Relaxed structures: ZrSiC2

In ZrSiC2, every Zr atom was replaced by Ti, Nb, Hf or Ta. Each began in the structure of ZrSiC2, and the atoms and the lattice relaxed within its symmetry.

TiSiC2 (P63mc), held on the lattice of ZrSiC2, relaxed in PBE (VASP):
{"group": "P6_3mc", "cell": {"a": 3.378, "c": 10.929}, "sites": [["C", "2a", 0, 0, 0.0099], ["C", "2b", "1/3", "2/3", 0.7434], ["Si", "2b", "1/3", "2/3", 0.5642], ["Ti", "2a", 0, 0, 0.3065]]}
